Crystal record: Cu4VMn3O8 (C2/m)

The starting structure is that of Li4V3CrO8 (C2/m), with the V on one of its sites replaced by Mn, Li replaced by Cu, and Cr replaced by Mn.

Method
VASP relaxed the atoms and the lattice in PBE+U, with PBE PAW potentials (O, V_pv, Mn_pv, Cu), a 520 eV cutoff, Gaussian smearing of 0.05 eV, U = 3.25 eV on V d, U = 3.9 eV on Mn d and 5×5×5 k-points along the computed cell's own vectors. r2SCAN was run once at that geometry, with no U, from the same starting spins. The spins are collinear and spin–orbit coupling is left out, so no moment has an orbital part. An atom's moment is the part within a sphere round it, so the atoms' moments needn't add up to the cell's. In a test, such moments on V to Ni lay typically 0.2 to 0.4 μB from measured ordered moments. In a test, a search of spin orders like the one below ended with antiparallel spins for three in four known antiferromagnets, and with parallel ones for seven in eight ferromagnets.

Computing times, on virtual CPUs of a shared Intel Xeon server
Method | k-points | Work | Runs | Total CPU time
PBE+U (VASP) | 5×5×5 | 1 cell of 16 atoms, relaxed | 7 | 19 h
r2SCAN (VASP) | 5×5×5 | 1 cell of 16 atoms, fixed geometry | 1 | 9.2 h
A total includes any relaxation, mostly from another method's geometry, and further runs for band edges, spin states, other properties or references, whose cells and meshes can differ.

A machine-learned potential finds that the relaxed structure, once disturbed, distorts and gains about 148 meV per atom or more. The atoms moved far, or the cell changed much in shape, as it relaxed. So its bonds may not be those of the starting structure. In a metal, r2SCAN tends to overstate moments. The PBE+U formation energy is against the pure elements, each relaxed by the same method but with no U on V or Mn. It includes the fitted corrections of Wang et al. (2021) that the Materials Project uses: −0.687 eV for each O, −1.700 eV for each V and −1.668 eV for each Mn. In a test on known compounds, such values lay typically 0.05 eV per atom from measured enthalpies, and over 0.18 in one case of ten. It doesn't show whether the crystal is stable against other compounds.

Structure
The crystal is monoclinic (C2/m). Its 16-atom cell in JSON:
{"lattice_angstrom": [[5.6826, -2.9702, -0.725], [5.6826, 2.9702, -0.725], [-2.5774, 0.0, 5.5264]], "species": ["O", "O", "O", "O", "O", "O", "O", "O", "V", "Mn", "Mn", "Mn", "Cu", "Cu", "Cu", "Cu"], "fractional": [[0.916, 0.916, 0.229], [0.0899, 0.6088, 0.7772], [0.4059, 0.4059, 0.2328], [0.6088, 0.0899, 0.7772], [0.9101, 0.3912, 0.2228], [0.084, 0.084, 0.771], [0.3912, 0.9101, 0.2228], [0.5941, 0.5941, 0.7672], [0.0, 0.0, 0.0], [0.0, 0.5, 0.0], [0.5, 0.0, 0.0], [0.5, 0.5, 0.0], [0.7411, 0.7411, 0.4967], [0.2589, 0.2589, 0.5033], [0.7491, 0.2509, 0.5], [0.2509, 0.7491, 0.5]]}

Spin moments in μB, in the same order of atoms:
PBE+U: −0.08 −0.06 −0.08 −0.06 −0.06 −0.08 −0.06 −0.08 1.88 4.51 4.51 4.48 −0.32 −0.32 −0.39 −0.39
r2SCAN: −0.05 −0.03 −0.02 −0.03 −0.03 −0.05 −0.03 −0.02 1.86 4.37 4.37 4.32 −0.30 −0.30 −0.39 −0.39

Results
Net spin moment of the 16-atom cell: PBE+U gives 14.00 μB, r2SCAN gives 14.00 μB
Formation energy: PBE+U gives −1.476 eV/atom
Volume: PBE+U gives 10.97 Å³ per atom

In PBE+U the state given has antiparallel spins that don't cancel, and no gap or one of under 0.1 eV. Its spins started with sizes of 3 μB on V, 5 μB on Mn and 1 μB on Cu. The crystal was first relaxed from a start with parallel spins, and two other patterns of signs were then tried at that geometry. The first state is the one given. The nearest other had antiparallel spins that don't cancel, with a net moment of 0.20 μB for this cell, and lay 16 meV per atom of Cu, Mn or V above it. An order that wasn't tried may lie lower. The relaxation kept the symmetry of the atoms and their starting spins. Any distortions of under 0.02 Å were then averaged out.